Relaxed structures: In3AlAs4

In In3AlAs4, one In atom in 12 (site 1 of 2) was replaced by Mg, Ga or Pb. All runs used one cell of 32 atoms, in which the atoms and the lattice relaxed.

Mg substituting for In (site 1 of 2) in In3AlAs4 (Amm2), 1 in 12, relaxed in r2SCAN:
32
Lattice="8.4495 0 0 -4.2248 -8.4775 0.0208 0 0.0294 -11.9858" pbc="T T T"
As 0 -4.205 -11.971
As 0 -8.432 -11.852
As 0 0.029 -11.847
Al 2.127 0.013 -10.471
Al 6.323 0.013 -10.471
In 2.12 -4.178 -10.434
In 6.329 -4.178 -10.434
As -2.11 -6.411 -9.035
As 2.11 -6.411 -9.035
As 2.066 -1.978 -9.028
As 6.383 -1.978 -9.028
Mg 0 -2.178 -7.477
In 4.225 -2.123 -7.547
In 0 -6.313 -7.441
In 4.225 -6.342 -7.446
As 0 -0.039 -6.056
As 4.225 -0.002 -6.007
As 4.225 -4.204 -5.867
As 0 -4.208 -5.848
Al -2.094 -4.244 -4.5
Al 2.094 -4.244 -4.5
In 2.082 0.011 -4.512
In 6.368 0.011 -4.512
As 2.111 -2.198 -3.068
As 6.339 -2.198 -3.068
As -2.121 -6.263 -3.046
As 2.121 -6.263 -3.046
In 0 -6.367 -1.489
In 4.225 -6.388 -1.469
In 0 -2.104 -1.489
In 4.225 -2.1 -1.496
As 4.225 -4.235 0.003

Mg substituting for In (site 1 of 2) in In3AlAs4 (Amm2), 1 in 12, relaxed in PBEsol:
32
Lattice="8.4289 0 0 -4.2145 -8.4528 0.0193 0 0.0274 -11.9419" pbc="T T T"
As 0 -4.194 -11.925
As 0 -8.407 -11.816
As 0 0.024 -11.803
In 2.117 -4.162 -10.396
In 6.312 -4.162 -10.396
Al 2.123 0.016 -10.436
Al 6.305 0.016 -10.436
As -2.105 -6.388 -9
As 2.105 -6.388 -9
As 2.059 -1.972 -8.992
As 6.369 -1.972 -8.992
In 4.214 -2.12 -7.523
In 0 -6.301 -7.415
In 4.214 -6.323 -7.419
Mg 0 -2.191 -7.448
As 0 -0.048 -6.043
As 4.214 -0.009 -5.985
As 4.214 -4.191 -5.851
As 0 -4.208 -5.822
In -2.14 -8.438 -4.479
In 2.14 -8.438 -4.479
Al -2.094 -4.233 -4.482
Al 2.094 -4.233 -4.482
As 2.106 -2.187 -3.057
As 6.323 -2.187 -3.057
As -2.119 -6.249 -3.032
As 2.119 -6.249 -3.032
In 4.214 -6.374 -1.461
In 0 -6.345 -1.487
In 0 -2.097 -1.484
In 4.214 -2.091 -1.493
As 4.214 -4.223 0

Ga substituting for In (site 1 of 2) in In3AlAs4 (Amm2), 1 in 12, relaxed in r2SCAN:
32
Lattice="8.447 0 0 -4.2235 -8.4463 -0.0033 0 -0.0047 -11.9313" pbc="T T T"
As 4.224 -4.209 -11.892
As 4.224 -8.445 -11.819
As 4.224 -0.032 -11.767
In -2.089 -4.208 -10.403
In 2.089 -4.208 -10.403
Al 2.09 -0.023 -10.413
Al 6.357 -0.023 -10.413
As -2.111 -6.432 -9.015
As 2.111 -6.432 -9.015
As 2.013 -2.028 -8.923
As 6.434 -2.028 -8.923
In 4.224 -6.358 -7.462
In 0 -6.29 -7.463
Ga 0 -2.112 -7.458
In 4.224 -2.121 -7.458
As 0 -8.427 -5.973
As 0 -0.112 -6.048
As 4.224 -4.242 -5.85
As 0 -4.11 -5.931
Al -2.098 -4.206 -4.507
Al 2.098 -4.206 -4.507
In 2.091 -0.016 -4.493
In 6.356 -0.016 -4.493
As -2.111 -6.245 -3.077
As 2.111 -6.245 -3.077
As 2.115 -2.205 -3.05
As 6.332 -2.205 -3.05
In 0 -6.381 -1.498
In 4.224 -6.315 -1.496
In 0 -2.103 -1.497
In 4.224 -2.103 -1.487
As 0 -4.239 -0.014

Ga substituting for In (site 1 of 2) in In3AlAs4 (Amm2), 1 in 12, relaxed in PBEsol:
32
Lattice="8.4286 0 0 -4.2143 -8.4201 -0.0018 0 -0.0025 -11.8885" pbc="T T T"
As 4.214 -8.415 -11.78
As 4.214 -4.193 -11.847
As 4.214 -0.029 -11.728
In -2.084 -4.192 -10.365
In 2.084 -4.192 -10.365
Al 2.085 -0.023 -10.379
Al 6.343 -0.023 -10.379
As -2.106 -6.408 -8.98
As 2.106 -6.408 -8.98
As 2.01 -2.021 -8.889
As 6.419 -2.021 -8.889
In 0 -6.27 -7.434
In 4.214 -6.335 -7.435
Ga 0 -2.106 -7.432
In 4.214 -2.114 -7.432
As 0 -0.109 -6.026
As 0 -8.4 -5.949
As 0 -4.097 -5.912
As 4.214 -4.228 -5.831
Al -2.092 -4.195 -4.493
Al 2.092 -4.195 -4.493
In 2.085 -0.016 -4.475
In 6.343 -0.016 -4.475
As -2.106 -6.228 -3.061
As 2.106 -6.228 -3.061
As 2.111 -2.197 -3.036
As 6.318 -2.197 -3.036
In 0 -6.364 -1.492
In 4.214 -6.294 -1.49
In 0 -2.095 -1.492
In 4.214 -2.095 -1.482
As 0 -4.225 -0.014

Pb substituting for In (site 1 of 2) in In3AlAs4 (Amm2), 1 in 12, relaxed in r2SCAN:
32
Lattice="8.5227 0 0 -4.2614 -8.5102 0.0317 0 0.0448 -12.0733" pbc="T T T"
As 0 -4.194 -12.051
As 0 -8.42 -11.96
As 0 0.044 -11.924
Al -2.103 -8.427 -10.561
Al 2.103 -8.427 -10.561
In 2.149 -4.217 -10.566
In 6.374 -4.217 -10.566
As 2.265 -1.967 -9.194
As 6.257 -1.967 -9.194
As -2.125 -6.415 -9.092
As 2.125 -6.415 -9.092
Pb 0 -2.179 -7.599
In 0 -6.367 -7.516
In 4.261 -6.341 -7.535
In 4.261 -2.12 -7.491
As 4.261 -8.45 -5.985
As 4.261 0.021 -6.02
As 4.261 -4.242 -5.881
As 0 -4.352 -5.773
Al 2.15 -4.26 -4.471
Al 6.372 -4.26 -4.471
In 2.134 0.006 -4.508
In 6.389 0.006 -4.508
As 2.127 -2.205 -3.064
As 6.395 -2.205 -3.064
As -2.146 -6.29 -3.046
As 2.146 -6.29 -3.046
In 0 -6.36 -1.511
In 4.261 -6.421 -1.476
In 0 -2.107 -1.492
In 4.261 -2.103 -1.504
As 4.261 -4.262 -0.017

Pb substituting for In (site 1 of 2) in In3AlAs4 (Amm2), 1 in 12, relaxed in PBEsol:
32
Lattice="8.5015 0 0 -4.2508 -8.4857 0.0294 0 0.0415 -12.0243" pbc="T T T"
As 0 -4.187 -12.002
As 0 -8.402 -11.916
As 0 0.039 -11.877
Al -2.099 -8.408 -10.523
Al 2.099 -8.408 -10.523
In 2.143 -4.211 -10.523
In 6.359 -4.211 -10.523
As 2.258 -1.97 -9.152
As 6.244 -1.97 -9.152
As -2.121 -6.399 -9.054
As 2.121 -6.399 -9.054
Pb 0 -2.169 -7.569
In 0 -6.348 -7.49
In 4.251 -6.324 -7.505
In 4.251 -2.115 -7.457
As 0 -8.462 -5.966
As 4.251 -8.427 -5.961
As 4.251 -4.232 -5.862
As 0 -4.332 -5.763
Al 2.146 -4.245 -4.459
Al 6.355 -4.245 -4.459
In 2.129 0.006 -4.488
In 6.372 0.006 -4.488
As -2.14 -6.273 -3.035
As 2.14 -6.273 -3.035
As 2.122 -2.196 -3.049
As 6.38 -2.196 -3.049
In 4.251 -6.406 -1.473
In 0 -6.343 -1.508
In 0 -2.102 -1.486
In 4.251 -2.097 -1.498
As 4.251 -4.251 -0.018
